Relaxed structures: Ag4SnSb

In Ag4SnSb, every Ag atom was replaced by Cu, In or Au. Each began in the structure of Ag4SnSb, and the atoms and the lattice relaxed within its symmetry.

Ag4SnSb (P4/mmm), relaxed in rev-vdW-DF2 (VASP):
{"group": "P4/mmm", "cell": {"a": 3.738, "c": 8.672}, "sites": [["Ag", "2g", 0, 0, 0.3301], ["Ag", "2h", 0.5, 0.5, 0.1671], ["Sb", "1d", 0.5, 0.5, 0.5], ["Sn", "1a", 0, 0, 0]]}

Ag4SnSb (P4/mmm), relaxed in r2SCAN+SOC (our DFT code):
{"group": "P4/mmm", "cell": {"a": 3.771, "c": 8.589}, "sites": [["Ag", "2g", 0, 0, 0.3298], ["Ag", "2h", 0.5, 0.5, 0.1668], ["Sb", "1d", 0.5, 0.5, 0.5], ["Sn", "1a", 0, 0, 0]]}

Ag4SnSb (P4/mmm), relaxed in HSE06 (our DFT code):
{"group": "P4/mmm", "cell": {"a": 3.764, "c": 8.675}, "sites": [["Ag", "2g", 0, 0, 0.3308], ["Ag", "2h", 0.5, 0.5, 0.1677], ["Sb", "1d", 0.5, 0.5, 0.5], ["Sn", "1a", 0, 0, 0]]}

Cu4SnSb (P4/mmm), unstable to distortion according to a learned potential, relaxed in PBEsol (our DFT code):
{"group": "P4/mmm", "cell": {"a": 3.48, "c": 7.709}, "sites": [["Cu", "2g", 0, 0, 0.3334], ["Cu", "2h", 0.5, 0.5, 0.1668], ["Sb", "1d", 0.5, 0.5, 0.5], ["Sn", "1a", 0, 0, 0]]}

Cu4SnSb (P4/mmm), unstable to distortion according to a learned potential, relaxed in r2SCAN+SOC (our DFT code):
{"group": "P4/mmm", "cell": {"a": 3.524, "c": 7.706}, "sites": [["Cu", "2g", 0, 0, 0.3342], ["Cu", "2h", 0.5, 0.5, 0.1657], ["Sb", "1d", 0.5, 0.5, 0.5], ["Sn", "1a", 0, 0, 0]]}

Cu4SnSb (P4/mmm), unstable to distortion according to a learned potential, relaxed in HSE06 (our DFT code):
{"group": "P4/mmm", "cell": {"a": 3.525, "c": 7.855}, "sites": [["Cu", "2g", 0, 0, 0.333], ["Cu", "2h", 0.5, 0.5, 0.1683], ["Sb", "1d", 0.5, 0.5, 0.5], ["Sn", "1a", 0, 0, 0]]}

In4SnSb (P4/mmm), unstable to distortion according to a learned potential, relaxed in PBEsol (our DFT code):
{"group": "P4/mmm", "cell": {"a": 3.924, "c": 10.124}, "sites": [["In", "2g", 0, 0, 0.3368], ["In", "2h", 0.5, 0.5, 0.1676], ["Sb", "1d", 0.5, 0.5, 0.5], ["Sn", "1a", 0, 0, 0]]}

In4SnSb (P4/mmm), unstable to distortion according to a learned potential, relaxed in r2SCAN+SOC (our DFT code):
{"group": "P4/mmm", "cell": {"a": 4.024, "c": 10.003}, "sites": [["In", "2g", 0, 0, 0.3381], ["In", "2h", 0.5, 0.5, 0.1667], ["Sb", "1d", 0.5, 0.5, 0.5], ["Sn", "1a", 0, 0, 0]]}

In4SnSb (P4/mmm), unstable to distortion according to a learned potential, relaxed in HSE06 (our DFT code):
{"group": "P4/mmm", "cell": {"a": 3.981, "c": 10.207}, "sites": [["In", "2g", 0, 0, 0.3413], ["In", "2h", 0.5, 0.5, 0.1695], ["Sb", "1d", 0.5, 0.5, 0.5], ["Sn", "1a", 0, 0, 0]]}

Au4SnSb (P4/mmm), unstable to distortion according to a learned potential, relaxed in PBEsol (our DFT code):
{"group": "P4/mmm", "cell": {"a": 3.736, "c": 8.417}, "sites": [["Au", "2g", 0, 0, 0.3308], ["Au", "2h", 0.5, 0.5, 0.1664], ["Sb", "1d", 0.5, 0.5, 0.5], ["Sn", "1a", 0, 0, 0]]}

Au4SnSb (P4/mmm), unstable to distortion according to a learned potential, relaxed in rev-vdW-DF2 (VASP):
{"group": "P4/mmm", "cell": {"a": 3.77, "c": 8.53}, "sites": [["Au", "2g", 0, 0, 0.3308], ["Au", "2h", 0.5, 0.5, 0.1658], ["Sb", "1d", 0.5, 0.5, 0.5], ["Sn", "1a", 0, 0, 0]]}

Au4SnSb (P4/mmm), unstable to distortion according to a learned potential, relaxed in r2SCAN+SOC (our DFT code):
{"group": "P4/mmm", "cell": {"a": 3.822, "c": 8.289}, "sites": [["Au", "2g", 0, 0, 0.3308], ["Au", "2h", 0.5, 0.5, 0.1657], ["Sb", "1d", 0.5, 0.5, 0.5], ["Sn", "1a", 0, 0, 0]]}

Au4SnSb (P4/mmm), unstable to distortion according to a learned potential, relaxed in HSE06 (our DFT code):
{"group": "P4/mmm", "cell": {"a": 3.803, "c": 8.38}, "sites": [["Au", "2g", 0, 0, 0.3314], ["Au", "2h", 0.5, 0.5, 0.166], ["Sb", "1d", 0.5, 0.5, 0.5], ["Sn", "1a", 0, 0, 0]]}

Cu4SnSb (P4/mmm), held on the lattice of Ag4SnSb, relaxed in r2SCAN (our DFT code):
{"group": "P4/mmm", "cell": {"a": 3.771, "c": 8.596}, "sites": [["Cu", "2g", 0, 0, 0.3415], ["Cu", "2h", 0.5, 0.5, 0.1572], ["Sb", "1d", 0.5, 0.5, 0.5], ["Sn", "1a", 0, 0, 0]]}

Cu4SnSb (P4/mmm), held on the lattice of Ag4SnSb, relaxed in PBEsol (our DFT code):
{"group": "P4/mmm", "cell": {"a": 3.695, "c": 8.573}, "sites": [["Cu", "2g", 0, 0, 0.3355], ["Cu", "2h", 0.5, 0.5, 0.1653], ["Sb", "1d", 0.5, 0.5, 0.5], ["Sn", "1a", 0, 0, 0]]}

Cu4SnSb (P4/mmm), held on the lattice of Ag4SnSb, relaxed in r2SCAN+SOC (our DFT code):
{"group": "P4/mmm", "cell": {"a": 3.771, "c": 8.589}, "sites": [["Cu", "2g", 0, 0, 0.3407], ["Cu", "2h", 0.5, 0.5, 0.1573], ["Sb", "1d", 0.5, 0.5, 0.5], ["Sn", "1a", 0, 0, 0]]}

Cu4SnSb (P4/mmm), held on the lattice of Ag4SnSb, relaxed in HSE06 (our DFT code):
{"group": "P4/mmm", "cell": {"a": 3.764, "c": 8.675}, "sites": [["Cu", "2g", 0, 0, 0.3267], ["Cu", "2h", 0.5, 0.5, 0.1724], ["Sb", "1d", 0.5, 0.5, 0.5], ["Sn", "1a", 0, 0, 0]]}
